Relaxed structures: V8N

In V8N, every V atom was replaced by Ti, Cr, Ni or Ta. Each began in the structure of V8N, and the atoms and the lattice relaxed within its symmetry.

V8N (P42/mnm), relaxed in PBEsol:
{"group": "P4_2/mnm", "cell": {"a": 8.617, "c": 2.938}, "sites": [["N", "2a", 0, 0, 0], ["V", "4f", 0.112, 0.888, 0.5], ["V", "4f", 0.1576, 0.1576, 0], ["V", "8i", 0.1148, 0.6266, 0]]}

V8N (P42/mnm), relaxed in HSE06:
{"group": "P4_2/mnm", "cell": {"a": 8.588, "c": 2.962}, "sites": [["N", "2a", 0, 0, 0], ["V", "4f", 0.1114, 0.8886, 0.5], ["V", "4f", 0.1582, 0.1582, 0], ["V", "8i", 0.1163, 0.6257, 0]]}

V8N (P42/mnm), relaxed in HISS:
{"group": "P4_2/mnm", "cell": {"a": 8.542, "c": 2.957}, "sites": [["N", "2a", 0, 0, 0], ["V", "4f", 0.1111, 0.8889, 0.5], ["V", "4f", 0.1586, 0.1586, 0], ["V", "8i", 0.117, 0.6249, 0]]}

Ti8N (P42/mnm), unstable to distortion according to a learned potential, relaxed in r2SCAN:
{"group": "P4_2/mnm", "cell": {"a": 9.661, "c": 3.045}, "sites": [["N", "2a", 0, 0, 0], ["Ti", "4f", 0.1025, 0.8975, 0.5], ["Ti", "4f", 0.1517, 0.1517, 0], ["Ti", "8i", 0.0986, 0.638, 0]]}

Ti8N (P42/mnm), unstable to distortion according to a learned potential, relaxed in HSE06:
{"group": "P4_2/mnm", "cell": {"a": 9.65, "c": 3.033}, "sites": [["N", "2a", 0, 0, 0], ["Ti", "4f", 0.1009, 0.8991, 0.5], ["Ti", "4f", 0.1525, 0.1525, 0], ["Ti", "8i", 0.0935, 0.6385, 0]]}

Ti8N (P42/mnm), unstable to distortion according to a learned potential, relaxed in HISS:
{"group": "P4_2/mnm", "cell": {"a": 9.612, "c": 3.036}, "sites": [["N", "2a", 0, 0, 0], ["Ti", "4f", 0.1013, 0.8987, 0.5], ["Ti", "4f", 0.1514, 0.1514, 0], ["Ti", "8i", 0.0937, 0.638, 0]]}

Cr8N (P42/mnm), relaxed in PBEsol:
{"group": "P4_2/mnm", "cell": {"a": 8.238, "c": 2.823}, "sites": [["Cr", "4f", 0.1128, 0.8872, 0.5], ["Cr", "4f", 0.1595, 0.1595, 0], ["Cr", "8i", 0.1156, 0.6289, 0], ["N", "2a", 0, 0, 0]]}

Cr8N (P42/mnm), relaxed in HSE06:
{"group": "P4_2/mnm", "cell": {"a": 8.221, "c": 2.821}, "sites": [["Cr", "4f", 0.1139, 0.8861, 0.5], ["Cr", "4f", 0.159, 0.159, 0], ["Cr", "8i", 0.1182, 0.6306, 0], ["N", "2a", 0, 0, 0]]}

Cr8N (P42/mnm), relaxed in HISS:
{"group": "P4_2/mnm", "cell": {"a": 8.195, "c": 2.808}, "sites": [["Cr", "4f", 0.1157, 0.8843, 0.5], ["Cr", "4f", 0.1585, 0.1585, 0], ["Cr", "8i", 0.1191, 0.6314, 0], ["N", "2a", 0, 0, 0]]}

Ni8N (P42/mnm), spin-polarized, unstable to distortion according to a learned potential, relaxed in r2SCAN (doubtful):
{"group": "P4_2/mnm", "cell": {"a": 8.332, "c": 2.64}, "sites": [["N", "2a", 0, 0, 0], ["Ni", "4f", 0.1156, 0.8844, 0.5], ["Ni", "4f", 0.1552, 0.1552, 0], ["Ni", "8i", 0.1015, 0.6356, 0]]}

Ta8N (P42/mnm), relaxed in r2SCAN:
{"group": "P4_2/mnm", "cell": {"a": 9.618, "c": 3.233}, "sites": [["N", "2a", 0, 0, 0], ["Ta", "4f", 0.1145, 0.8855, 0.5], ["Ta", "4f", 0.1516, 0.1516, 0], ["Ta", "8i", 0.1134, 0.6301, 0]]}

Ta8N (P42/mnm), relaxed in HSE06:
{"group": "P4_2/mnm", "cell": {"a": 9.613, "c": 3.236}, "sites": [["N", "2a", 0, 0, 0], ["Ta", "4f", 0.1142, 0.8858, 0.5], ["Ta", "4f", 0.1511, 0.1511, 0], ["Ta", "8i", 0.1133, 0.6305, 0]]}

Ta8N (P42/mnm), relaxed in HISS:
{"group": "P4_2/mnm", "cell": {"a": 9.605, "c": 3.231}, "sites": [["N", "2a", 0, 0, 0], ["Ta", "4f", 0.1146, 0.8854, 0.5], ["Ta", "4f", 0.1504, 0.1504, 0], ["Ta", "8i", 0.1133, 0.631, 0]]}

Cr8N (P42/mnm), held on the lattice of V8N, relaxed in PBEsol:
{"group": "P4_2/mnm", "cell": {"a": 8.617, "c": 2.938}, "sites": [["Cr", "4f", 0.1098, 0.8902, 0.5], ["Cr", "4f", 0.1579, 0.1579, 0], ["Cr", "8i", 0.1181, 0.6287, 0], ["N", "2a", 0, 0, 0]]}

Cr8N (P42/mnm), held on the lattice of V8N, relaxed in r2SCAN:
{"group": "P4_2/mnm", "cell": {"a": 8.675, "c": 2.96}, "sites": [["Cr", "4f", 0.1114, 0.8886, 0.5], ["Cr", "4f", 0.1573, 0.1573, 0], ["Cr", "8i", 0.1199, 0.6294, 0], ["N", "2a", 0, 0, 0]]}

Cr8N (P42/mnm), held on the lattice of V8N, relaxed in HSE06:
{"group": "P4_2/mnm", "cell": {"a": 8.589, "c": 2.961}, "sites": [["Cr", "4f", 0.1133, 0.8867, 0.5], ["Cr", "4f", 0.1575, 0.1575, 0], ["Cr", "8i", 0.1217, 0.6317, 0], ["N", "2a", 0, 0, 0]]}

Cr8N (P42/mnm), held on the lattice of V8N, relaxed in HISS:
{"group": "P4_2/mnm", "cell": {"a": 8.543, "c": 2.957}, "sites": [["Cr", "4f", 0.1178, 0.8822, 0.5], ["Cr", "4f", 0.1562, 0.1562, 0], ["Cr", "8i", 0.1228, 0.6333, 0], ["N", "2a", 0, 0, 0]]}
